Relaxed structures: Al2SbBr

In Al2SbBr, every Sb atom was replaced by P, As or Bi. Each began in the structure of Al2SbBr, and the atoms and the lattice relaxed within its symmetry.

Al2BiBr (Cm), held on the lattice of Al2SbBr, relaxed in PBE+D3(BJ):
{"group": "Cm", "cell": {"a": 16.269, "b": 4.244, "c": 10.172, "beta": 108.33}, "sites": [["Al", "2a", 0.0462, 0.5, 0.1363], ["Al", "2a", 0.2045, 0.5, 0.5732], ["Al", "2a", 0.2513, 0, 0.2184], ["Al", "2a", 0.2824, 0, 0.4836], ["Al", "2a", 0.374, 0.5, 0.5886], ["Al", "2a", 0.396, 0, 0.9601], ["Bi", "2a", 0.1007, 0, 0.0136], ["Bi", "2a", 0.3663, 0.5, 0.3059], ["Bi", "2a", 0.4627, 0, 0.7348], ["Br", "2a", 0.0633, 0.5, 0.3856], ["Br", "2a", 0.1521, 0, 0.6798], ["Br", "2a", 0.3005, 0.5, 0.9201]]}
